Relaxed structures: Ni3In

In Ni3In, one In atom in 8 was replaced by Cd or Sn. All runs used one cell of 32 atoms, in which the atoms and the lattice relaxed.

Cd substituting for In in Ni3In (Pm-3m), 1 in 8, spin-polarized, relaxed in PBEsol (VASP):
{"group": "Pm-3m", "cell": {"a": 7.365}, "sites": [["Cd", "1a", 0, 0, 0], ["In", "1b", 0.5, 0.5, 0.5], ["In", "3c", 0, 0.5, 0.5], ["In", "3d", 0, 0, 0.5], ["Ni", "12i", 0, 0.2503, 0.2503], ["Ni", "12j", 0.25, 0.25, 0.5]]}

Cd substituting for In in Ni3In (Pm-3m), 1 in 8, spin-polarized, relaxed in r2SCAN (VASP) (doubtful):
{"group": "Pm-3m", "cell": {"a": 7.404}, "sites": [["Cd", "1a", 0, 0, 0], ["In", "1b", 0.5, 0.5, 0.5], ["In", "3c", 0, 0.5, 0.5], ["In", "3d", 0, 0, 0.5], ["Ni", "12i", 0, 0.2503, 0.2503], ["Ni", "12j", 0.25, 0.25, 0.5]]}

Sn substituting for In in Ni3In (Pm-3m), 1 in 8, spin-polarized, relaxed in PBEsol (VASP):
{"group": "Pm-3m", "cell": {"a": 7.365}, "sites": [["In", "1b", 0.5, 0.5, 0.5], ["In", "3c", 0, 0.5, 0.5], ["In", "3d", 0, 0, 0.5], ["Ni", "12i", 0, 0.2492, 0.2492], ["Ni", "12j", 0.2499, 0.2499, 0.5], ["Sn", "1a", 0, 0, 0]]}

Sn substituting for In in Ni3In (Pm-3m), 1 in 8, spin-polarized, relaxed in r2SCAN (VASP) (doubtful):
{"group": "Pm-3m", "cell": {"a": 7.402}, "sites": [["In", "1b", 0.5, 0.5, 0.5], ["In", "3c", 0, 0.5, 0.5], ["In", "3d", 0, 0, 0.5], ["Ni", "12i", 0, 0.2492, 0.2492], ["Ni", "12j", 0.25, 0.25, 0.5], ["Sn", "1a", 0, 0, 0]]}
